Computed properties of MoRuCo (P3m1)

This crystal was modelled from MoRuRh (P3m1; itself made from Ru by substitution) by replacing Rh by Co.

VASP relaxed the cell in PBEsol, with PBE PAW potentials (Co, Mo_sv, Ru_pv), a 450 eV cutoff, Gaussian smearing of 0.1 eV. That geometry also served for r2SCAN (VASP). A copy was also relaxed with the machine-learned potential PET-OMat-S.

Computing times, on virtual CPUs of a shared server
Method | k-points | One run
PBEsol (VASP) | 15×15×5 | 98 s on 2 CPUs
r2SCAN (VASP) | 15×15×5 | 8.1 min on 2 CPUs
PET-OMat-S | n/a | under 1 s on 1 CPU
One run is the wall time to compute the 3-atom cell from scratch, at fixed geometry with those k-points, plus any analysis of its bands, orbitals and charges, which differs between methods.

The plasma energy is the unscreened one, from the bands' slopes on the Fermi surface, which was sampled on a fine grid of its own, and not on the k-mesh. It is not the plasmon's energy, which is shifted by transitions between bands. Among metals that have been measured, Drude fits to optical data mostly come within 10% of such values for simple and noble metals. They are up to about 40% lower for transition metals and their compounds, and lower still for strongly correlated ones. The mean over directions is a root mean square. The spins were started parallel, and another order may lie lower.

The crystal is trigonal (P3m1). Its primitive cell in POSCAR format:
MoRuCo
1.0
2.6637 0 0
-1.3319 2.3069 0
0 0 6.4028
Mo Ru Co
1 1 1
Direct
0.3333 0.6667 0.3388
0 0 0.9915
0.6667 0.3333 0.6696

Method | Formation energy (eV/atom) | Spin moment per atom (μB) | Volume per atom (Å³) | Drude plasma energy (mean over directions), in eV
PBEsol | 0.219 | 0.33 | 13.11 | 6.38
PET-OMat-S | 0.206 | n/a | 13.60 | n/a
r2SCAN | n/a | 0.67 | n/a | n/a

It has no band gap in PBEsol, and the states at the Fermi level are mainly Co d and Ru d.

At 0 K, PET-OMat-S finds no imaginary vibration in a supercell of 48 atoms. In PBEsol it is unstable against its elements.